Relaxed structures from a DFT study of Ge on Si's site in Si3N4 (P63/m); neutral

They can include metastable forms, forms that only their symmetry keeps from distorting, and reference structures, such as a clean host or a free molecule. Many lattices were held, and may come from another functional.

A supercell with the defect (1 Ge, 48 N and 35 Si atoms), relaxed in r2SCAN:
84
Lattice="3.8027 -6.5864 5.8111 -7.6053 0 5.8111 -3.8027 -6.5864 -5.8111" pbc="T T T"
N -2.788 -8.759 -2.177
N -6.22 -6.396 -2.164
N -2.42 -4.604 -2.181
N -1.067 -11.026 -0.814
Si -3.593 -9.267 -0.726
N -5.175 -8.557 -0.722
N -9.005 -6.799 -0.732
N -1.431 -6.777 -0.73
Si -6.219 -5.438 -0.719
Si -1.591 -5.054 -0.726
N -4.813 -4.425 -0.703
N -1.377 -1.962 -0.73
Ge -0.236 -10.493 0.727
N -7.605 -8.782 0.725
N -2.773 -8.776 0.728
N 0.007 -8.683 0.729
Si -6.013 -8.107 0.73
Si -8.984 -7.739 0.727
Si -1.401 -7.707 0.728
N -6.196 -6.384 0.734
N -2.42 -4.602 0.73
Si -4.008 -3.912 0.738
N -3.803 -2.195 0.726
Si -2.212 -1.517 0.726
Si -2.456 -12.036 2.196
Si -5.408 -11.659 2.174
N -3.821 -10.982 2.174
Si -3.594 -9.268 2.181
N -5.177 -8.557 2.181
N -9.004 -6.798 2.187
N -1.435 -6.777 2.187
Si -6.215 -5.435 2.183
Si 1.379 -5.423 2.174
Si -9.175 -5.075 2.19
Si -1.592 -5.054 2.185
N -7.59 -4.391 2.191
N -4.815 -4.416 2.183
N 0 -4.382 2.181
Si -7.392 -2.675 2.18
Si 0.21 -2.666 2.179
N -1.375 -1.964 2.18
N -1.066 -11.03 2.268
N -6.231 -11.206 3.63
Si -7.817 -10.502 3.604
N -7.605 -8.786 3.64
N -2.787 -8.762 3.631
N -0.008 -8.79 3.631
Si -6.013 -8.107 3.636
Si 1.584 -8.113 3.624
Si -8.987 -7.744 3.639
Si -1.387 -7.742 3.629
N -6.195 -6.382 3.636
N 1.376 -6.393 3.613
N -2.43 -4.609 3.635
Si -4.013 -3.911 3.63
N -6.587 -2.171 3.632
N -3.802 -2.2 3.626
Si -2.213 -1.527 3.637
Si -5.181 -1.159 3.629
Si -0.211 -10.507 3.662
Si -5.374 -11.663 5.073
N -3.789 -10.979 5.073
Si -3.59 -9.263 5.084
N -5.172 -8.554 5.087
N -1.414 -6.795 5.084
Si -6.223 -5.42 5.079
Si 1.346 -5.449 5.067
Si -1.604 -5.071 5.085
N -7.604 -4.382 5.086
N -4.824 -4.402 5.075
N -0.018 -4.394 5.086
Si -7.396 -2.665 5.084
N -6.162 -11.229 6.537
N -2.783 -8.766 6.537
Si -5.995 -8.074 6.536
Si -1.383 -7.745 6.536
N -6.178 -6.357 6.531
N 1.402 -6.378 6.537
N -2.44 -4.624 6.535
Si -4.017 -3.91 6.526
N -6.589 -2.165 6.537
N -5.172 -8.552 7.987
N -1.411 -6.795 7.987
N -4.824 -4.407 7.972

A supercell with the defect (1 Ge, 120 N and 89 Si atoms), relaxed in r2SCAN:
210
Lattice="0 -13.1728 0 -11.408 -6.5864 0 0 0 -14.5277" pbc="T T T"
N -9.964 -17.815 -13.801
N -6.586 -15.352 -13.801
N -3.802 -15.365 -13.802
N -11.398 -15.266 -13.802
Si -9.795 -14.657 -13.801
Si -5.186 -14.329 -13.801
N -2.4 -12.961 -13.801
N -9.976 -12.938 -13.801
N -6.246 -11.211 -13.801
Si -7.821 -10.492 -13.801
Ge -0.234 -10.491 -13.801
N -10.391 -8.751 -13.801
N -7.603 -8.779 -13.801
N -2.772 -8.776 -13.801
Si -6.012 -8.104 -13.801
Si -8.983 -7.738 -13.801
Si -1.4 -7.706 -13.801
N -6.19 -6.38 -13.801
N -2.422 -4.603 -13.801
Si -4.009 -3.908 -13.801
Si -2.211 -1.514 -13.801
Si -9.175 -18.248 -12.337
Si -7.392 -15.848 -12.347
N -8.974 -15.136 -12.35
N -5.217 -13.381 -12.348
Si -10.025 -12.004 -12.345
Si -2.457 -12.034 -12.331
Si -5.411 -11.658 -12.349
N -8.626 -10.983 -12.344
N -3.823 -10.98 -12.349
N -1.065 -11.026 -12.259
Si -11.198 -9.252 -12.348
Si -3.593 -9.267 -12.347
N -5.175 -8.555 -12.35
N -9.002 -6.799 -12.341
N -1.432 -6.777 -12.341
Si -6.213 -5.433 -12.347
Si -1.593 -5.053 -12.344
N -7.59 -4.391 -12.336
N -4.812 -4.414 -12.349
N 0 -4.382 -12.346
N -1.376 -1.962 -12.347
N -10.027 -17.789 -10.892
N -6.587 -15.348 -10.894
Si -9.818 -14.691 -10.898
Si -5.186 -14.329 -10.894
N -10.001 -12.965 -10.898
N -2.424 -12.981 -10.881
N -6.237 -11.208 -10.893
Si -7.816 -10.496 -10.891
Si -0.21 -10.505 -10.864
N -10.39 -8.759 -10.893
N -7.601 -8.782 -10.889
N -2.788 -8.763 -10.895
N -0.003 -8.786 -10.897
Si -6.01 -8.106 -10.895
Si -8.983 -7.745 -10.891
Si -1.386 -7.742 -10.897
N -6.189 -6.382 -10.895
N -2.425 -4.606 -10.89
Si -4.013 -3.914 -10.893
N -3.808 -2.2 -10.895
Si -2.217 -1.526 -10.891
Si -9.193 -18.242 -9.439
Si -7.396 -15.848 -9.443
N -8.981 -15.143 -9.445
N -5.216 -13.38 -9.441
Si -10.027 -12.019 -9.442
Si -2.426 -12.023 -9.436
Si -5.396 -11.656 -9.442
N -8.626 -10.998 -9.441
N -3.804 -10.979 -9.442
N -1.018 -11.009 -9.422
Si -11.198 -9.262 -9.442
Si -3.593 -9.262 -9.442
N -5.177 -8.559 -9.442
N -9.012 -6.794 -9.44
N -1.41 -6.794 -9.442
Si -6.222 -5.433 -9.442
Si -1.591 -5.068 -9.441
N -7.603 -4.393 -9.44
N -4.82 -4.415 -9.441
N 0 -4.392 -9.442
N -1.375 -1.972 -9.441
N -10.029 -17.79 -7.987
N -6.589 -15.35 -7.99
Si -9.816 -14.694 -7.991
Si -5.186 -14.33 -7.99
N -9.999 -12.969 -7.99
N -2.399 -12.972 -7.986
N -6.231 -11.205 -7.989
Si -7.816 -10.501 -7.989
Si -0.207 -10.503 -7.981
N -10.39 -8.763 -7.989
N -7.605 -8.785 -7.988
N -2.784 -8.764 -7.99
N 0 -8.785 -7.989
Si -6.014 -8.108 -7.99
Si -8.986 -7.744 -7.989
Si -1.382 -7.745 -7.99
N -6.195 -6.384 -7.99
N -2.428 -4.619 -7.989
Si -4.012 -3.915 -7.989
N -3.804 -2.199 -7.99
Si -2.213 -1.523 -7.989
Si -9.192 -18.243 -6.537
Si -7.396 -15.849 -6.538
N -8.98 -15.144 -6.538
N -5.214 -13.381 -6.537
Si -10.027 -12.02 -6.537
Si -2.423 -12.021 -6.537
Si -5.395 -11.656 -6.537
N -8.624 -11.001 -6.537
N -3.803 -10.979 -6.538
N -1.019 -11.003 -6.537
Si -11.199 -9.263 -6.538
Si -3.593 -9.263 -6.538
N -5.178 -8.559 -6.537
N -9.013 -6.795 -6.537
N -1.409 -6.795 -6.537
Si -6.222 -5.434 -6.538
Si -1.591 -5.071 -6.537
N -7.602 -4.393 -6.538
N -4.82 -4.415 -6.537
N 0 -4.394 -6.538
N -1.376 -1.974 -6.537
N -10.029 -17.79 -5.088
N -6.589 -15.35 -5.085
Si -9.816 -14.694 -5.084
Si -5.186 -14.33 -5.085
N -9.999 -12.969 -5.084
N -2.399 -12.972 -5.089
N -6.231 -11.205 -5.085
Si -7.816 -10.501 -5.086
Si -0.207 -10.503 -5.094
N -10.39 -8.763 -5.086
N -7.605 -8.785 -5.086
N -2.784 -8.764 -5.085
N 0 -8.785 -5.085
Si -6.014 -8.108 -5.085
Si -8.986 -7.744 -5.086
Si -1.382 -7.745 -5.085
N -6.195 -6.384 -5.085
N -2.427 -4.619 -5.086
Si -4.012 -3.915 -5.085
N -3.804 -2.199 -5.085
Si -2.213 -1.523 -5.086
N -1.018 -11.009 -3.653
Si -9.193 -18.242 -3.636
Si -7.396 -15.848 -3.632
N -8.981 -15.143 -3.63
N -5.216 -13.38 -3.634
Si -10.027 -12.019 -3.633
Si -2.426 -12.023 -3.639
Si -5.396 -11.656 -3.633
N -8.626 -10.998 -3.634
N -3.804 -10.979 -3.633
Si -11.198 -9.262 -3.633
Si -3.593 -9.262 -3.633
N -5.177 -8.559 -3.633
N -9.012 -6.794 -3.635
N -1.41 -6.794 -3.632
Si -6.222 -5.433 -3.633
Si -1.591 -5.068 -3.634
N -7.603 -4.393 -3.635
N -4.82 -4.415 -3.633
N 0 -4.392 -3.633
N -1.375 -1.972 -3.634
N -10.027 -17.789 -2.183
N -6.587 -15.348 -2.182
Si -9.818 -14.691 -2.177
Si -5.186 -14.329 -2.181
N -10.001 -12.965 -2.177
N -2.424 -12.981 -2.194
N -6.237 -11.208 -2.182
Si -7.816 -10.496 -2.184
Si -0.21 -10.505 -2.21
N -10.39 -8.759 -2.182
N -7.601 -8.782 -2.186
N -2.788 -8.763 -2.18
N -0.003 -8.786 -2.178
Si -6.01 -8.106 -2.18
Si -8.983 -7.745 -2.184
Si -1.386 -7.742 -2.178
N -6.189 -6.382 -2.18
N -2.425 -4.606 -2.185
Si -4.013 -3.914 -2.182
N -3.808 -2.2 -2.18
Si -2.217 -1.526 -2.184
N -1.065 -11.026 -0.816
Si -9.175 -18.248 -0.738
Si -7.392 -15.848 -0.728
N -8.974 -15.136 -0.725
N -5.217 -13.381 -0.727
Si -10.025 -12.004 -0.73
Si -2.457 -12.034 -0.744
Si -5.411 -11.658 -0.726
N -8.626 -10.983 -0.731
N -3.823 -10.98 -0.725
Si -11.198 -9.252 -0.727
Si -3.593 -9.267 -0.728
N -5.175 -8.555 -0.725
N -9.002 -6.799 -0.734
N -1.432 -6.777 -0.734
Si -6.213 -5.433 -0.728
Si -1.593 -5.053 -0.731
N -7.59 -4.391 -0.739
N -4.812 -4.414 -0.726
N 0 -4.382 -0.728
N -1.376 -1.962 -0.728

A supercell with the defect (1 Ge, 48 N and 35 Si atoms), relaxed in HSE06:
84
Lattice="3.7991 -6.5802 5.8041 -7.5982 0 5.8041 -3.7991 -6.5802 -5.8041" pbc="T T T"
N -2.783 -8.752 -2.175
N -6.214 -6.393 -2.162
N -2.419 -4.601 -2.178
N -1.067 -11.017 -0.811
Si -3.587 -9.26 -0.726
N -5.169 -8.552 -0.721
N -8.995 -6.793 -0.731
N -1.428 -6.771 -0.73
Si -6.215 -5.436 -0.718
Si -1.59 -5.049 -0.725
N -4.81 -4.423 -0.703
N -1.375 -1.964 -0.73
Ge -0.236 -10.485 0.726
N -7.597 -8.776 0.724
N -2.769 -8.767 0.727
N 0.008 -8.68 0.728
Si -6.007 -8.104 0.729
Si -8.974 -7.732 0.726
Si -1.397 -7.701 0.727
N -6.19 -6.382 0.732
N -2.419 -4.599 0.729
Si -4.006 -3.909 0.737
N -3.799 -2.195 0.725
Si -2.209 -1.519 0.725
Si -2.455 -12.028 2.193
Si -5.403 -11.647 2.172
N -3.817 -10.973 2.172
Si -3.588 -9.261 2.178
N -5.171 -8.552 2.178
N -8.995 -6.792 2.184
N -1.431 -6.771 2.184
Si -6.211 -5.433 2.18
Si 1.376 -5.422 2.172
Si -9.167 -5.07 2.186
Si -1.591 -5.05 2.182
N -7.583 -4.389 2.188
N -4.812 -4.414 2.18
N 0 -4.38 2.178
Si -7.383 -2.675 2.177
Si 0.212 -2.666 2.176
N -1.373 -1.965 2.177
N -1.065 -11.02 2.263
N -6.227 -11.197 3.626
Si -7.812 -10.494 3.6
N -7.597 -8.78 3.635
N -2.783 -8.755 3.627
N -0.007 -8.784 3.626
Si -6.006 -8.103 3.631
Si 1.583 -8.109 3.619
Si -8.977 -7.737 3.634
Si -1.383 -7.735 3.625
N -6.189 -6.38 3.631
N 1.376 -6.39 3.609
N -2.428 -4.606 3.63
Si -4.011 -3.909 3.625
N -6.579 -2.17 3.627
N -3.799 -2.2 3.622
Si -2.21 -1.529 3.632
Si -5.174 -1.158 3.624
Si -0.214 -10.498 3.657
Si -5.369 -11.652 5.067
N -3.785 -10.97 5.067
Si -3.584 -9.256 5.078
N -5.166 -8.549 5.08
N -1.411 -6.788 5.077
Si -6.219 -5.419 5.073
Si 1.344 -5.447 5.061
Si -1.603 -5.065 5.079
N -7.597 -4.38 5.079
N -4.821 -4.4 5.069
N -0.017 -4.392 5.08
Si -7.387 -2.665 5.077
N -6.159 -11.22 6.529
N -2.779 -8.758 6.529
Si -5.989 -8.071 6.528
Si -1.38 -7.737 6.527
N -6.173 -6.355 6.523
N 1.401 -6.375 6.529
N -2.439 -4.62 6.527
Si -4.015 -3.907 6.518
N -6.581 -2.165 6.529
N -5.166 -8.547 7.977
N -1.408 -6.789 7.977
N -4.82 -4.406 7.962

A supercell with the defect (1 Ge, 48 N and 35 Si atoms), relaxed in PBEsol:
84
Lattice="3.8129 -6.6042 5.8211 -7.6259 0 5.8211 -3.8129 -6.6042 -5.8211" pbc="T T T"
N -2.783 -8.782 -2.181
N -6.242 -6.427 -2.168
N -2.433 -4.608 -2.185
N -1.083 -11.062 -0.818
Si -3.589 -9.297 -0.728
N -5.181 -8.591 -0.723
N -9.025 -6.808 -0.734
N -1.431 -6.785 -0.732
Si -6.244 -5.465 -0.72
Si -1.599 -5.056 -0.727
N -4.836 -4.443 -0.703
N -1.373 -1.978 -0.732
Ge -0.252 -10.521 0.729
N -7.625 -8.808 0.726
N -2.768 -8.8 0.729
N 0.009 -8.707 0.731
Si -6.025 -8.144 0.731
Si -8.999 -7.751 0.728
Si -1.397 -7.72 0.73
N -6.217 -6.415 0.735
N -2.433 -4.607 0.732
Si -4.031 -3.922 0.739
N -3.813 -2.203 0.727
Si -2.213 -1.536 0.727
Si -2.473 -12.082 2.2
Si -5.427 -11.68 2.178
N -3.832 -11.013 2.177
Si -3.59 -9.297 2.185
N -5.183 -8.591 2.185
N -9.024 -6.807 2.191
N -1.435 -6.786 2.191
Si -6.24 -5.462 2.187
Si 1.374 -5.45 2.178
Si -9.204 -5.077 2.194
Si -1.6 -5.057 2.189
N -7.61 -4.405 2.195
N -4.839 -4.433 2.186
N 0.001 -4.396 2.185
Si -7.398 -2.686 2.184
Si 0.224 -2.677 2.183
N -1.371 -1.98 2.183
N -1.081 -11.066 2.275
N -6.255 -11.229 3.637
Si -7.85 -10.53 3.609
N -7.625 -8.812 3.647
N -2.783 -8.785 3.637
N -0.008 -8.817 3.637
Si -6.024 -8.143 3.642
Si 1.593 -8.15 3.63
Si -9.003 -7.756 3.645
Si -1.381 -7.755 3.635
N -6.216 -6.413 3.642
N 1.374 -6.425 3.619
N -2.444 -4.613 3.641
Si -4.036 -3.921 3.636
N -6.592 -2.177 3.638
N -3.812 -2.208 3.632
Si -2.214 -1.546 3.643
Si -5.185 -1.153 3.635
Si -0.224 -10.535 3.67
Si -5.392 -11.684 5.081
N -3.798 -11.01 5.081
Si -3.586 -9.292 5.092
N -5.177 -8.587 5.095
N -1.413 -6.804 5.092
Si 1.339 -5.478 5.075
Si -6.248 -5.447 5.088
Si -1.614 -5.074 5.094
N -7.624 -4.395 5.095
N -4.849 -4.417 5.083
N -0.019 -4.408 5.095
Si -7.402 -2.676 5.092
N -6.184 -11.249 6.548
N -2.778 -8.789 6.548
Si -6.005 -8.11 6.547
Si -1.378 -7.757 6.547
N -6.198 -6.387 6.542
N 1.402 -6.409 6.548
N -2.455 -4.63 6.546
Si -4.041 -3.92 6.536
N -6.595 -2.17 6.549
N -5.177 -8.586 8.001
N -1.409 -6.804 8.001
N -4.848 -4.423 7.985
